Computed properties of CdMg3Se2Te2 (Cmm2)

This crystal was modelled from CdZn3Se2Te2 (Cmm2; itself made from CdZn3Se4 by substitution) by replacing Zn by Mg.

Structure relaxed by PBE in the program VASP. Also run on that structure: the hybrid HSE06@PBE (GPAW) and r2SCAN (VASP). Relaxed separately: the machine-learned potential PET-OMAD-S+D3(BJ).

Computing times, on virtual CPUs of a shared server
Method | k-points | One run
PBE (VASP) | 4×4×4 | not given
r2SCAN (VASP) | 4×4×4 | not given
HSE06@PBE (GPAW) | 2×2×2 | 1.8 min on 2 CPUs
PET-OMAD-S+D3(BJ) | n/a | under 1 s on 1 CPU
One run is the wall time to compute the 8-atom cell from scratch, at fixed geometry with those k-points, plus any analysis of its bands, orbitals and charges, which differs between methods.

Spin-orbit coupling is left out of the properties listed below, though the crystal holds Te.

{"space_group": "Cmm2 (No. 35)", "abc_angstrom": [8.895, 8.908, 6.273], "angles": [90, 90, 90], "sites": [["Mg", "2b", 0, 0.5, 0.9722], ["Mg", "4c", 0.25, 0.25, 0.5217], ["Se", "4e", 0, 0.2536, 0.744], ["Cd", "2a", 0, 0, 0.9893], ["Te", "4d", 0.2569, 0, 0.2536]]}

Mg has 2 Se at 2.62 and 2 Te at 2.79 Å; Cd has 2 Se at 2.73 and 2 Te at 2.82 Å.

Property | Method and value
Band gap (eV) | PBE gives 1.51, HSE06@PBE gives 2.24, r2SCAN gives 2.02
Formation energy (eV/atom) | PBE gives −0.916, PET-OMAD-S+D3(BJ) gives −0.801
Volume per atom (Å³) | PBE gives 31.07, PET-OMAD-S+D3(BJ) gives 28.86
Bulk modulus (GPa) | PBE gives 39, PET-OMAD-S+D3(BJ) gives 44
Harmonic-mean electron mass (m_e) | PBE gives 0.160, r2SCAN gives 0.192
Harmonic-mean hole mass (m_e) | PBE gives 0.38

In PBE the gap is direct; the valence edge is mainly Te p.

At 0 K, PBE finds no imaginary vibration at the zone centre.